Relaxed structures: Sn3Si

Films of Sn3Si with (110) faces were cut to different thicknesses. Each has the bulk's composition, and bare surfaces. Indices refer to the conventional cell of the ordered crystal (I-42d). The in-plane lattice was held at the bulk's, and all atoms relaxed.

The (110) surface of Sn3Si (I-42d), 5.6 Å film, relaxed in PBEsol (GPAW):
8
Lattice="6.1387 0 0 -3.0693 5.5824 0 0 0 16.1476" pbc="T T F"
Sn 1.158 0.28 6.295
Sn 1.144 5.303 6.296
Sn 4.22 2.791 7.178
Si 1.151 2.791 7.474
Si 2.685 0 8.674
Sn 5.755 0 8.969
Sn 2.679 2.511 9.852
Sn -0.376 3.071 9.852

The (110) surface of Sn3Si (I-42d), 8.4 Å film, relaxed in PBEsol (GPAW):
12
Lattice="6.1387 0 0 -3.0693 5.5824 0 0 0 18.944" pbc="T T F"
Sn 4.13 2.876 6.182
Sn 1.155 0.327 6.782
Sn 1.083 5.455 6.923
Si 1.662 2.884 7.336
Sn -0.742 2.929 8.899
Si 2.624 0 9.472
Sn 5.818 0 9.472
Sn 2.328 2.653 10.045
Si -1.407 2.698 11.608
Sn 4.153 0.127 12.022
Sn -1.914 5.256 12.162
Sn 1.061 2.707 12.762

The (110) surface of Sn3Si (I-42d), 11.2 Å film, relaxed in PBEsol (GPAW):
16
Lattice="6.1387 0 0 -3.0693 5.5824 0 0 0 21.7405" pbc="T T F"
Sn 0.58 0.399 6.187
Sn 4.439 2.798 6.737
Sn 0.578 5.265 6.815
Si 1.708 2.772 6.898
Sn 0.05 0.02 9.152
Sn 2.33 2.516 9.5
Si 0.276 5.541 9.494
Sn -0.752 3.017 9.6
Sn 3.852 0.226 12.141
Si -1.259 2.749 12.246
Sn -2.274 5.308 12.24
Sn 1.585 2.811 12.589
Si -2.896 5.563 14.842
Sn -0.957 2.474 14.926
Sn 2.904 0.007 15.003
Sn 2.114 3.19 15.553
